Relaxed structures: HfMoN2

Shear strain was applied to HfMoN2 between [11-20] and [1-100]. The strain is the decrease of the right angle between them, in hundredths of a radian. Only the atoms relaxed in the strained cells.

HfMoN2 (P-6m2), +1.5% shear strain between [11-20] and [1-100], relaxed in PBEsol (VASP):
{"group": "Pm", "cell": {"a": 3.583, "b": 4.382, "c": 3.606, "beta": 119.35}, "sites": [["Hf", "1b", 0.6667, 0.5, 0.3324], ["Mo", "1a", 0.3333, 0, 0.6671], ["N", "1a", 0.6666, 0, 0.331], ["N", "1b", 0.3333, 0.5, 0.6695]]}

HfMoN2 (P-6m2), +3% shear strain between [11-20] and [1-100], relaxed in PBEsol (VASP):
{"group": "Pm", "cell": {"a": 3.56, "b": 4.382, "c": 3.607, "beta": 118.71}, "sites": [["Hf", "1b", 0.667, 0.5, 0.3318], ["Mo", "1a", 0.3332, 0, 0.6674], ["N", "1a", 0.6664, 0, 0.3282], ["N", "1b", 0.3334, 0.5, 0.6726]]}

HfMoN2 (P-6m2), +4.5% shear strain between [11-20] and [1-100], relaxed in PBEsol (VASP):
{"group": "Pm", "cell": {"a": 3.536, "b": 4.382, "c": 3.607, "beta": 118.05}, "sites": [["Hf", "1b", 0.6674, 0.5, 0.3314], ["Mo", "1a", 0.3331, 0, 0.6677], ["N", "1a", 0.6661, 0, 0.3249], ["N", "1b", 0.3334, 0.5, 0.6759]]}
